Relaxed structures: NbSi4C5

One point defect at a time was put into NbSi4C5: C vacancy (site 2 of 3); Si-on-Nb antisite. The perfect cell has 50 atoms. Its lattice was held, and the atoms relaxed.

NbSi4C5 (I-4m2), relaxed in r2SCAN+rVV10:
{"group": "I-4m2", "cell": {"a": 3.121, "c": 22.773}, "sites": [["C", "2a", 0, 0, 0], ["C", "4e", 0, 0, 0.1897], ["C", "4e", 0, 0, 0.4054], ["Nb", "2d", 0, 0.5, 0.75], ["Si", "4f", 0, 0.5, 0.1426], ["Si", "4f", 0, 0.5, 0.5472]]}

A neutral C vacancy (site 2 of 3) in NbSi4C5 (I-4m2), 50-atom cell, relaxed in r2SCAN (doubtful: the cells may differ in a second way, such as a distortion that only some of them made, so their differences needn't come from the stated change):
{"group": "I-4", "cell": {"a": 6.988, "c": 22.788}, "sites": [["C", "4e", 0, 0, 0.1904], ["C", "4e", 0, 0, 0.4065], ["C", "8g", 0.0957, 0.7001, 0.0939], ["C", "8g", 0.0988, 0.7001, 0.5], ["C", "8g", 0.0993, 0.7028, 0.3101], ["C", "8g", 0.0993, 0.7004, 0.6842], ["C", "8g", 0.1024, 0.7043, 0.9068], ["Nb", "2c", 0, 0.5, 0.25], ["Nb", "8g", 0.0901, 0.2201, 0.7513], ["Si", "4f", 0, 0.5, 0.0471], ["Si", "4f", 0, 0.5, 0.641], ["Si", "8g", 0.0983, 0.1991, 0.3578], ["Si", "8g", 0.1009, 0.1993, 0.1446], ["Si", "8g", 0.1011, 0.1987, 0.5474], ["Si", "8g", 0.1066, 0.2109, 0.95]]}

A neutral C vacancy (site 2 of 3) in NbSi4C5 (I-4m2), 50-atom cell, relaxed in r2SCAN+rVV10 (doubtful: the cells may differ in a second way, such as a distortion that only some of them made, so their differences needn't come from the stated change):
{"group": "I-4", "cell": {"a": 6.979, "c": 22.773}, "sites": [["C", "4e", 0, 0, 0.1906], ["C", "4e", 0, 0, 0.4065], ["C", "8g", 0.0956, 0.7001, 0.094], ["C", "8g", 0.0989, 0.7001, 0.5], ["C", "8g", 0.0993, 0.703, 0.31], ["C", "8g", 0.0993, 0.7005, 0.6842], ["C", "8g", 0.1025, 0.7045, 0.9068], ["Nb", "2c", 0, 0.5, 0.25], ["Nb", "8g", 0.0901, 0.2201, 0.7513], ["Si", "4f", 0, 0.5, 0.0471], ["Si", "4f", 0, 0.5, 0.6409], ["Si", "8g", 0.0983, 0.1991, 0.3578], ["Si", "8g", 0.1009, 0.1993, 0.1447], ["Si", "8g", 0.101, 0.1987, 0.5474], ["Si", "8g", 0.1063, 0.2103, 0.9502]]}

A neutral Si-on-Nb antisite in NbSi4C5 (I-4m2), 50-atom cell, relaxed in r2SCAN (doubtful: the cells may differ in a second way, such as a distortion that only some of them made, so their differences needn't come from the stated change):
{"group": "I-4", "cell": {"a": 6.988, "c": 22.788}, "sites": [["C", "2a", 0, 0, 0], ["C", "4e", 0, 0, 0.1919], ["C", "4e", 0, 0, 0.4046], ["C", "8g", 0.0949, 0.6909, 0.3049], ["C", "8g", 0.0985, 0.6986, 0.0954], ["C", "8g", 0.0986, 0.7021, 0.686], ["C", "8g", 0.0998, 0.6998, 0.5004], ["C", "8g", 0.1027, 0.7031, 0.9049], ["Nb", "8g", 0.0964, 0.2165, 0.7502], ["Si", "2c", 0, 0.5, 0.25], ["Si", "4f", 0, 0.5, 0.0473], ["Si", "4f", 0, 0.5, 0.6405], ["Si", "8g", 0.0969, 0.2027, 0.3567], ["Si", "8g", 0.0984, 0.2025, 0.145], ["Si", "8g", 0.0999, 0.1986, 0.9521], ["Si", "8g", 0.1002, 0.1995, 0.5476]]}

A neutral Si-on-Nb antisite in NbSi4C5 (I-4m2), 50-atom cell, relaxed in PBEsol (doubtful: the cells may differ in a second way, such as a distortion that only some of them made, so their differences needn't come from the stated change):
{"group": "I-4", "cell": {"a": 6.979, "c": 22.733}, "sites": [["C", "2a", 0, 0, 0], ["C", "4e", 0, 0, 0.1925], ["C", "4e", 0, 0, 0.4043], ["C", "8g", 0.0947, 0.6909, 0.3047], ["C", "8g", 0.0984, 0.6989, 0.0956], ["C", "8g", 0.0988, 0.7019, 0.6868], ["C", "8g", 0.0998, 0.6998, 0.5004], ["C", "8g", 0.1026, 0.703, 0.9046], ["Nb", "8g", 0.0972, 0.2145, 0.75], ["Si", "2c", 0, 0.5, 0.25], ["Si", "4f", 0, 0.5, 0.0474], ["Si", "4f", 0, 0.5, 0.6411], ["Si", "8g", 0.0967, 0.2028, 0.3565], ["Si", "8g", 0.0991, 0.2024, 0.1453], ["Si", "8g", 0.0998, 0.1986, 0.952], ["Si", "8g", 0.1002, 0.1996, 0.5476]]}

A neutral Si-on-Nb antisite in NbSi4C5 (I-4m2), 50-atom cell, relaxed in r2SCAN+rVV10 (doubtful: the cells may differ in a second way, such as a distortion that only some of them made, so their differences needn't come from the stated change):
{"group": "I-4", "cell": {"a": 6.979, "c": 22.773}, "sites": [["C", "2a", 0, 0, 0], ["C", "4e", 0, 0, 0.192], ["C", "4e", 0, 0, 0.4046], ["C", "8g", 0.0949, 0.691, 0.3049], ["C", "8g", 0.0984, 0.6986, 0.0954], ["C", "8g", 0.0986, 0.7023, 0.6859], ["C", "8g", 0.0998, 0.6998, 0.5004], ["C", "8g", 0.1027, 0.7032, 0.9049], ["Nb", "8g", 0.0963, 0.2168, 0.7501], ["Si", "2c", 0, 0.5, 0.25], ["Si", "4f", 0, 0.5, 0.0473], ["Si", "4f", 0, 0.5, 0.6405], ["Si", "8g", 0.0967, 0.2027, 0.3567], ["Si", "8g", 0.0985, 0.2025, 0.1451], ["Si", "8g", 0.0999, 0.1985, 0.9521], ["Si", "8g", 0.1002, 0.1995, 0.5476]]}
